Relaxed structures: Ba2Rh2Zn

In Ba2Rh2Zn, every Rh atom was replaced by Ir, Pt or Au. Each began in the structure of Ba2Rh2Zn, and the atoms and the lattice relaxed within its symmetry.

Ba2Rh2Zn (Immm), relaxed in r2SCAN+D3(BJ)-ATM (our DFT code):
{"group": "Immm", "cell": {"a": 4.208, "b": 6.033, "c": 9.53}, "sites": [["Ba", "4i", 0, 0, 0.307], ["Rh", "4g", 0, 0.2382, 0], ["Zn", "2b", 0, 0.5, 0.5]]}

Ba2Rh2Zn (Immm), relaxed in LDA (SIESTA):
{"group": "Immm", "cell": {"a": 4.161, "b": 5.861, "c": 9.391}, "sites": [["Ba", "4i", 0, 0, 0.3056], ["Rh", "4g", 0, 0.2431, 0], ["Zn", "2b", 0, 0.5, 0.5]]}

Ba2Ir2Zn (Immm), relaxed in PBEsol (our DFT code):
{"group": "Immm", "cell": {"a": 4.52, "b": 5.158, "c": 10.307}, "sites": [["Ba", "4i", 0, 0, 0.308], ["Ir", "4g", 0, 0.2542, 0], ["Zn", "2b", 0, 0.5, 0.5]]}

Ba2Ir2Zn (Immm), relaxed in r2SCAN+D3(BJ)-ATM (our DFT code):
{"group": "Immm", "cell": {"a": 4.566, "b": 5.151, "c": 10.489}, "sites": [["Ba", "4i", 0, 0, 0.3089], ["Ir", "4g", 0, 0.2535, 0], ["Zn", "2b", 0, 0.5, 0.5]]}

Ba2Ir2Zn (Immm), relaxed in LDA (SIESTA):
{"group": "Immm", "cell": {"a": 4.447, "b": 5.185, "c": 10.13}, "sites": [["Ba", "4i", 0, 0, 0.3055], ["Ir", "4g", 0, 0.2566, 0], ["Zn", "2b", 0, 0.5, 0.5]]}

Ba2Pt2Zn (Immm), relaxed in PBEsol (our DFT code):
{"group": "Immm", "cell": {"a": 4.482, "b": 5.709, "c": 9.697}, "sites": [["Ba", "4i", 0, 0, 0.309], ["Pt", "4g", 0, 0.2435, 0], ["Zn", "2b", 0, 0.5, 0.5]]}

Ba2Pt2Zn (Immm), relaxed in r2SCAN+D3(BJ)-ATM (our DFT code):
{"group": "Immm", "cell": {"a": 4.508, "b": 5.827, "c": 9.746}, "sites": [["Ba", "4i", 0, 0, 0.3107], ["Pt", "4g", 0, 0.238, 0], ["Zn", "2b", 0, 0.5, 0.5]]}

Ba2Pt2Zn (Immm), relaxed in LDA (SIESTA):
{"group": "Immm", "cell": {"a": 4.444, "b": 5.629, "c": 9.714}, "sites": [["Ba", "4i", 0, 0, 0.3075], ["Pt", "4g", 0, 0.245, 0], ["Zn", "2b", 0, 0.5, 0.5]]}

Ba2Au2Zn (Immm), relaxed in PBEsol (our DFT code):
{"group": "Immm", "cell": {"a": 4.352, "b": 6.795, "c": 9.565}, "sites": [["Au", "4g", 0, 0.2299, 0], ["Ba", "4i", 0, 0, 0.3091], ["Zn", "2b", 0, 0.5, 0.5]]}

Ba2Au2Zn (Immm), relaxed in r2SCAN+D3(BJ)-ATM (our DFT code):
{"group": "Immm", "cell": {"a": 4.355, "b": 6.978, "c": 9.632}, "sites": [["Au", "4g", 0, 0.2253, 0], ["Ba", "4i", 0, 0, 0.3106], ["Zn", "2b", 0, 0.5, 0.5]]}

Ba2Au2Zn (Immm), relaxed in LDA (SIESTA) (doubtful: it relaxed to a cell whose proportions differ from the given one's by over 8%):
{"group": "Immm", "cell": {"a": 4.404, "b": 6.4, "c": 9.649}, "sites": [["Au", "4g", 0, 0.2444, 0], ["Ba", "4i", 0, 0, 0.3053], ["Zn", "2b", 0, 0.5, 0.5]]}

Ba2Au2Zn (Immm), held on the lattice of Ba2Rh2Zn, relaxed in r2SCAN (our DFT code):
{"group": "Immm", "cell": {"a": 4.229, "b": 6.076, "c": 9.593}, "sites": [["Au", "4g", 0, 0.2553, 0], ["Ba", "4i", 0, 0, 0.2992], ["Zn", "2b", 0, 0.5, 0.5]]}

Ba2Au2Zn (Immm), held on the lattice of Ba2Rh2Zn, relaxed in PBEsol (our DFT code):
{"group": "Immm", "cell": {"a": 4.192, "b": 5.921, "c": 9.435}, "sites": [["Au", "4g", 0, 0.2593, 0], ["Ba", "4i", 0, 0, 0.2971], ["Zn", "2b", 0, 0.5, 0.5]]}

Ba2Au2Zn (Immm), held on the lattice of Ba2Rh2Zn, relaxed in r2SCAN+D3(BJ)-ATM (our DFT code):
{"group": "Immm", "cell": {"a": 4.208, "b": 6.035, "c": 9.529}, "sites": [["Au", "4g", 0, 0.2568, 0], ["Ba", "4i", 0, 0, 0.2981], ["Zn", "2b", 0, 0.5, 0.5]]}

Ba2Au2Zn (Immm), held on the lattice of Ba2Rh2Zn, relaxed in LDA (SIESTA):
{"group": "Immm", "cell": {"a": 4.162, "b": 5.86, "c": 9.391}, "sites": [["Au", "4g", 0, 0.2592, 0], ["Ba", "4i", 0, 0, 0.2965], ["Zn", "2b", 0, 0.5, 0.5]]}
